Relaxed structures: ZrTi7N8

In ZrTi7N8, one N atom in 16 (site 1 of 3) was replaced by O or S. All runs used one cell of 32 atoms, in which the atoms and the lattice relaxed.

O substituting for N (site 1 of 3) in ZrTi7N8 (Cmmm), 1 in 16, relaxed in r2SCAN:
{"group": "Imm2", "cell": {"a": 6.063, "b": 12.129, "c": 8.584}, "sites": [["N", "2a", 0, 0, 0.2494], ["N", "2a", 0, 0, 0.7496], ["N", "2b", 0, 0.5, 0.7493], ["N", "4d", 0, 0.2511, 0.7441], ["N", "4d", 0, 0.2519, 0.2569], ["N", "8e", 0.2428, 0.3789, 0.4991], ["N", "8e", 0.2454, 0.121, 0.5011], ["O", "2b", 0, 0.5, 0.2489], ["Ti", "2a", 0, 0, 0.5054], ["Ti", "2a", 0, 0, 0.9938], ["Ti", "2b", 0, 0.5, 0.5147], ["Ti", "2b", 0, 0.5, 0.9843], ["Ti", "4d", 0, 0.2499, 0.4971], ["Ti", "8e", 0.2368, 0.1266, 0.75], ["Ti", "8e", 0.2492, 0.1239, 0.2504], ["Zr", "4d", 0, 0.2499, 0.003]]}

O substituting for N (site 1 of 3) in ZrTi7N8 (Cmmm), 1 in 16, relaxed in PBEsol:
{"group": "Imm2", "cell": {"a": 6.022, "b": 12.042, "c": 8.524}, "sites": [["N", "2a", 0, 0, 0.2494], ["N", "2a", 0, 0, 0.7498], ["N", "2b", 0, 0.5, 0.7495], ["N", "4d", 0, 0.2511, 0.7438], ["N", "4d", 0, 0.2519, 0.2571], ["N", "8e", 0.2425, 0.379, 0.4991], ["N", "8e", 0.2451, 0.121, 0.501], ["O", "2b", 0, 0.5, 0.2489], ["Ti", "2a", 0, 0, 0.5047], ["Ti", "2a", 0, 0, 0.9947], ["Ti", "2b", 0, 0.5, 0.5138], ["Ti", "2b", 0, 0.5, 0.9855], ["Ti", "4d", 0, 0.2498, 0.4978], ["Ti", "8e", 0.2378, 0.1268, 0.75], ["Ti", "8e", 0.249, 0.1242, 0.2504], ["Zr", "4d", 0, 0.2499, 0.0024]]}

S substituting for N (site 1 of 3) in ZrTi7N8 (Cmmm), 1 in 16, relaxed in r2SCAN:
{"group": "Imm2", "cell": {"a": 6.128, "b": 12.253, "c": 8.68}, "sites": [["N", "2a", 0, 0, 0.2491], ["N", "2a", 0, 0, 0.7495], ["N", "2b", 0, 0.5, 0.7486], ["N", "4d", 0, 0.2485, 0.257], ["N", "4d", 0, 0.2588, 0.7446], ["N", "8e", 0.2422, 0.1219, 0.4997], ["N", "8e", 0.2459, 0.3782, 0.5007], ["S", "2b", 0, 0.5, 0.2484], ["Ti", "2a", 0, 0, 0.5063], ["Ti", "2a", 0, 0, 0.9923], ["Ti", "2b", 0, 0.5, 0.5226], ["Ti", "2b", 0, 0.5, 0.9751], ["Ti", "4d", 0, 0.2515, 0.4963], ["Ti", "8e", 0.2219, 0.1343, 0.7501], ["Ti", "8e", 0.2491, 0.3761, 0.7503], ["Zr", "4d", 0, 0.2515, 0.0046]]}

S substituting for N (site 1 of 3) in ZrTi7N8 (Cmmm), 1 in 16, relaxed in PBEsol:
{"group": "Imm2", "cell": {"a": 6.085, "b": 12.159, "c": 8.615}, "sites": [["N", "2a", 0, 0, 0.2491], ["N", "2a", 0, 0, 0.7497], ["N", "2b", 0, 0.5, 0.7488], ["N", "4d", 0, 0.2488, 0.2572], ["N", "4d", 0, 0.2586, 0.7442], ["N", "8e", 0.2422, 0.1217, 0.4999], ["N", "8e", 0.2455, 0.3784, 0.5004], ["S", "2b", 0, 0.5, 0.2486], ["Ti", "2a", 0, 0, 0.5057], ["Ti", "2a", 0, 0, 0.9933], ["Ti", "2b", 0, 0.5, 0.5219], ["Ti", "2b", 0, 0.5, 0.9761], ["Ti", "4d", 0, 0.2515, 0.4975], ["Ti", "8e", 0.2239, 0.1345, 0.7499], ["Ti", "8e", 0.2497, 0.3761, 0.7503], ["Zr", "4d", 0, 0.2514, 0.0035]]}
